Magnetic moments of CrCo2BSb (Cmcm)

The starting structure is that of Cr3CAs (Cmcm), with the Cr on one of its sites replaced by Co, As replaced by Sb, and C replaced by B.

Method
VASP relaxed the atoms and the lattice in PBE, with PBE PAW potentials (B, Cr_pv, Co, Sb), a 520 eV cutoff, Gaussian smearing of 0.1 eV and 9×9×3 k-points along the computed cell's own vectors. The spins are collinear and spin–orbit coupling is left out, so no moment has an orbital part. An atom's moment is the part within a sphere round it, so the atoms' moments needn't add up to the cell's. In a test, such moments on V to Ni lay typically 0.2 to 0.4 μB from measured ordered moments. In a test, a search of spin orders like the one below ended with antiparallel spins for three in four known antiferromagnets, and with parallel ones for seven in eight ferromagnets.

Computing times, on virtual CPUs of a shared server
Method | k-points | Work | Runs | Total CPU time
PBE (VASP) | 9×9×3 | 1 cell of 10 atoms, relaxed | 8 | 8.3 h
A total includes any relaxation, mostly from another method's geometry, and further runs for band edges, spin states, other properties or references, whose cells and meshes can differ.

The PBE formation energy is against the pure elements, each relaxed by the same method, and has no fitted corrections. In a test on known compounds, such values lay typically 0.05 eV per atom from measured enthalpies, and over 0.18 in one case of ten.

Structure
The crystal is orthorhombic, Cmcm (No. 63), with a = 3.065 Å, b = 10.042 Å, c = 8.187 Å. These and the sites are of the conventional cell, and the computed one has 10 atoms.

Element | Site | Position | Spin moment in PBE (μB)
B | 4a | 0, 0, 0 | −0.07
Cr | 4c | 0, 0.0275, 1/4 | 2.36
Co | 8f | 0, 0.3762, 0.0208 | 0.41
Sb | 4c | 0, 0.2421, 3/4 | −0.05

Results
Property | Method and value
Net spin moment of the 10-atom cell | PBE gives 6.33 μB
Formation energy | PBE gives 0.080 eV/atom
Volume | PBE gives 12.60 Å³ per atom

In PBE the state given has parallel spins, and no gap or one of under 0.1 eV. Its spins started with sizes of 3 μB on Cr and 2.5 μB on Co. The crystal was first relaxed from a start with parallel spins, and two other patterns of signs were then tried at that geometry. The first state is the one given. The nearest other had antiparallel spins that cancel, and lay 4 meV per atom of Co or Cr above it. So small a difference leaves the true order open. The relaxation kept the symmetry of the atoms and their starting spins. Any distortions of under 0.02 Å were then averaged out.

As the formation energy is positive, the crystal is unstable against its elements in this method.